Relaxed structures: ZrTe

Films of ZrTe were cut with (001), (010) or (100) faces. Each has the bulk's composition, and bare surfaces. The in-plane lattice was held at the bulk's, and all atoms relaxed.

The (001) surface of ZrTe (Pnma), 10.6 Å film, relaxed in PBE (Quantum ESPRESSO):
12
Lattice="7.4144 0 0 0 3.8019 0 0 0 22.5334" pbc="T T F"
Te 5.276 0.95 6.303
Zr 7.036 2.851 7.622
Zr 3.857 2.851 8.189
Te 1.627 0.95 8.759
Te 5.877 2.851 10.211
Zr 3.75 0.95 10.788
Zr 0.042 0.95 11.745
Te 2.17 2.851 12.322
Te 5.334 0.95 13.775
Zr 0.149 2.851 14.344
Zr 3.329 2.851 14.912
Te 1.569 0.95 16.23

The (010) surface of ZrTe (Pnma), 7.6 Å film, relaxed in PBE (Quantum ESPRESSO):
16
Lattice="7.0376 0 0 0 7.4144 0 0 0 18.703" pbc="T T F"
Te 0.344 1.714 6.19
Te 3.175 5.421 6.19
Zr 4.987 0.096 6.994
Zr 5.569 3.803 6.994
Zr 1.321 3.619 8.36
Zr 2.198 7.327 8.36
Te 3.912 2.173 8.542
Te 6.644 5.881 8.542
Te 0.394 1.534 10.161
Te 3.125 5.241 10.161
Zr 4.84 0.088 10.343
Zr 5.717 3.795 10.343
Zr 1.468 3.611 11.709
Zr 2.05 7.318 11.709
Te 3.863 1.993 12.513
Te 6.694 5.7 12.513

The (100) surface of ZrTe (Pnma), 11.1 Å film, relaxed in PBE (Quantum ESPRESSO):
12
Lattice="3.8019 0 0 0 7.0376 0 0 0 23.4843" pbc="T T F"
Te 0.95 0.496 6.437
Zr 2.851 2.139 8.02
Zr 0.95 5.007 8.042
Te 2.851 6.552 9.622
Te 0.95 2.98 10.148
Zr 0.95 5.665 11.681
Zr 2.851 1.373 11.803
Te 2.851 4.058 13.337
Te 0.95 0.485 13.862
Zr 2.851 2.031 15.442
Zr 0.95 4.898 15.464
Te 2.851 6.542 17.047
